Computed properties of NiCdZn2O4 (Cm)

NiCdZn2O4 was derived from MgCdZn2O4 (Cm; itself made from ZnO by substitution) by replacing Mg by Ni.

We optimised the atoms and lattice with plane-wave PBE in VASP, keeping the symmetry. For comparison we relaxed it with the machine-learned potential SevenNet-l3i5.

Computing times, on virtual CPUs of a shared server
Method | k-points | One run
PBE (VASP) | 11×7×6 | 3.2 min on 12 CPUs
SevenNet-l3i5 | n/a | under 1 s on 1 CPU
One run is the wall time to compute the 8-atom cell from scratch, at fixed geometry with those k-points, plus any analysis of its bands, orbitals and charges, which differs between methods.

The density of states is a broadened average over interpolated bands, and can be 20% or more from the value at the Fermi level itself. PBE often misses the gap of magnetic compounds like this one. The spins were started parallel, and another order may lie lower.

Property | PBE | SevenNet-l3i5
Formation energy (eV/atom) | −1.038 | n/a
Spin moment per atom (μB) | 0.25 | n/a
Volume per atom (Å³) | 13.28 | 13.42
Bulk modulus (GPa) | n/a | 95
Density of states at E_F (states/eV per atom) | 0.30 | n/a

It has no band gap in PBE, and the states at the Fermi level are mainly Ni d.

At 0 K, SevenNet-l3i5 finds no imaginary vibration in a supercell of 16 atoms.

The crystal is monoclinic, Cm (No. 8), with a = 12.237 Å, b = 3.359 Å, c = 5.865 Å, β = 118.2°. Its sites are O 2a (0.0441, 0, 0.711), 2a (0.3055, 0, 0.620), 2a (0.5580, 0, 0.219), 2a (0.8308, 0, 0.190); Ni 2a (0.0108, 0, 0.339); Zn 2a (0.4913, 0, 0.821), 2a (0.7497, 0, 0.414); Cd 2a (0.2493, 0, 0.925).